Relaxed structures: MnFe3Ni4

Biaxial strain was applied to MnFe3Ni4 in the (001) plane. Positive strain is tensile. Indices refer to the conventional cell of the ordered crystal (P2/m). On the tetragonal axes of the simpler crystal in which Mn and Fe aren't told apart, (001) is of the type {101}. The atoms and the rest of the lattice relaxed, so that the only stress is the imposed one.

MnFe3Ni4 (P2/m), -1.5% biaxial strain in the (001) plane, spin-polarized, relaxed in PBEsol (VASP):
{"group": "P2/m", "cell": {"a": 4.252, "b": 2.425, "c": 8.243, "beta": 98.79}, "sites": [["Fe", "1c", 0, 0, 0.5], ["Fe", "2m", 0.2498, 0, 0.2499], ["Mn", "1d", 0.5, 0, 0], ["Ni", "1b", 0, 0.5, 0], ["Ni", "1h", 0.5, 0.5, 0.5], ["Ni", "2n", 0.2502, 0.5, 0.75]]}

MnFe3Ni4 (P2/m), -0.75% biaxial strain in the (001) plane, spin-polarized, relaxed in PBEsol (VASP):
{"group": "P2/m", "cell": {"a": 4.285, "b": 2.443, "c": 8.223, "beta": 99.02}, "sites": [["Fe", "1c", 0, 0, 0.5], ["Fe", "2m", 0.2493, 0, 0.2501], ["Mn", "1d", 0.5, 0, 0], ["Ni", "1b", 0, 0.5, 0], ["Ni", "1h", 0.5, 0.5, 0.5], ["Ni", "2n", 0.2505, 0.5, 0.7497]]}

MnFe3Ni4 (P2/m), +0.75% biaxial strain in the (001) plane, spin-polarized, relaxed in PBEsol (VASP):
{"group": "P2/m", "cell": {"a": 4.349, "b": 2.48, "c": 8.186, "beta": 99.55}, "sites": [["Fe", "1c", 0, 0, 0.5], ["Fe", "2m", 0.2477, 0, 0.2506], ["Mn", "1d", 0.5, 0, 0], ["Ni", "1b", 0, 0.5, 0], ["Ni", "1h", 0.5, 0.5, 0.5], ["Ni", "2n", 0.2513, 0.5, 0.7492]]}

MnFe3Ni4 (P2/m), +1.5% biaxial strain in the (001) plane, spin-polarized, relaxed in PBEsol (VASP):
{"group": "P2/m", "cell": {"a": 4.382, "b": 2.499, "c": 8.165, "beta": 99.8}, "sites": [["Fe", "1c", 0, 0, 0.5], ["Fe", "2m", 0.2467, 0, 0.2509], ["Mn", "1d", 0.5, 0, 0], ["Ni", "1b", 0, 0.5, 0], ["Ni", "1h", 0.5, 0.5, 0.5], ["Ni", "2n", 0.2518, 0.5, 0.749]]}

MnFe3Ni4 (P2/m), +1.5% biaxial strain in the (001) plane, other dimensions held, spin-polarized, relaxed in PBEsol (VASP):
{"group": "P2/m", "cell": {"a": 4.382, "b": 2.499, "c": 8.209, "beta": 99.42}, "sites": [["Fe", "1c", 0, 0, 0.5], ["Fe", "2m", 0.2464, 0, 0.2511], ["Mn", "1d", 0.5, 0, 0], ["Ni", "1b", 0, 0.5, 0], ["Ni", "1h", 0.5, 0.5, 0.5], ["Ni", "2n", 0.2519, 0.5, 0.749]]}
